Relaxed structures: In2AlSe4

The Al and In atoms of In2AlSe4 were arranged in different patterns on the sites that they share. All patterns used one cell of 14 atoms with 6 of these sites, and the atoms and the lattice relaxed.

In2AlSe4 (I-42m), relaxed in r2SCAN (VASP):
{"group": "I-42m", "cell": {"a": 6.459, "c": 9.933}, "sites": [["Al", "2a", 0, 0, 0], ["In", "4d", 0, 0.5, 0.25], ["Se", "8i", 0.2355, 0.2355, 0.1064]]}

In2AlSe4 (I-42m), relaxed in PBEsol (GPAW):
{"group": "I-42m", "cell": {"a": 6.444, "c": 9.451}, "sites": [["Al", "2a", 0, 0, 0], ["In", "4d", 0, 0.5, 0.25], ["Se", "8i", 0.2422, 0.2422, 0.1008]]}

In2AlSe4 (I-42m), relaxed in MS-PBEl (VASP):
{"group": "I-42m", "cell": {"a": 6.446, "c": 10.418}, "sites": [["Al", "2a", 0, 0, 0], ["In", "4d", 0, 0.5, 0.25], ["Se", "8i", 0.2331, 0.2331, 0.1093]]}

In2AlSe4 (P-421m), unstable to distortion according to a learned potential, relaxed in PBEsol (GPAW):
{"group": "P-42_1m", "cell": {"a": 5.613, "c": 12.311}, "sites": [["Al", "2b", 0, 0, 0.5], ["In", "2a", 0, 0, 0], ["In", "2c", 0, 0.5, 0.2478], ["Se", "4e", 0.1977, 0.6977, 0.8669], ["Se", "4e", 0.221, 0.279, 0.6146]]}

In2AlSe4 (P-421m), unstable to distortion according to a learned potential, relaxed in MS-PBEl (VASP):
{"group": "P-42_1m", "cell": {"a": 5.686, "c": 13.028}, "sites": [["Al", "2b", 0, 0, 0.5], ["In", "2a", 0, 0, 0], ["In", "2c", 0, 0.5, 0.2531], ["Se", "4e", 0.212, 0.712, 0.8728], ["Se", "4e", 0.228, 0.272, 0.6073]]}

In2AlSe4 (P-42c), unstable to distortion according to a learned potential, relaxed in PBEsol (GPAW):
{"group": "P-42c", "cell": {"a": 5.618, "c": 12.289}, "sites": [["Al", "2f", 0.5, 0.5, 0], ["In", "2d", 0, 0.5, 0.25], ["In", "2e", 0, 0, 0], ["Se", "8n", 0.2243, 0.3062, 0.624]]}

In2AlSe4 (P-42c), unstable to distortion according to a learned potential, relaxed in MS-PBEl (VASP):
{"group": "P-42c", "cell": {"a": 5.715, "c": 12.919}, "sites": [["Al", "2f", 0.5, 0.5, 0], ["In", "2d", 0, 0.5, 0.25], ["In", "2e", 0, 0, 0], ["Se", "8n", 0.2363, 0.2954, 0.6171]]}

In2AlSe4 (I-4), relaxed in PBEsol (GPAW):
{"group": "I-4", "cell": {"a": 6.027, "c": 10.876}, "sites": [["Al", "2d", 0, 0.5, 0.75], ["In", "2a", 0, 0, 0], ["In", "2c", 0, 0.5, 0.25], ["Se", "8g", 0.2058, 0.2608, 0.6144]]}

In2AlSe4 (I-4), relaxed in MS-PBEl (VASP):
{"group": "I-4", "cell": {"a": 6.213, "c": 11.083}, "sites": [["Al", "2d", 0, 0.5, 0.75], ["In", "2a", 0, 0, 0], ["In", "2c", 0, 0.5, 0.25], ["Se", "8g", 0.2146, 0.2741, 0.6196]]}
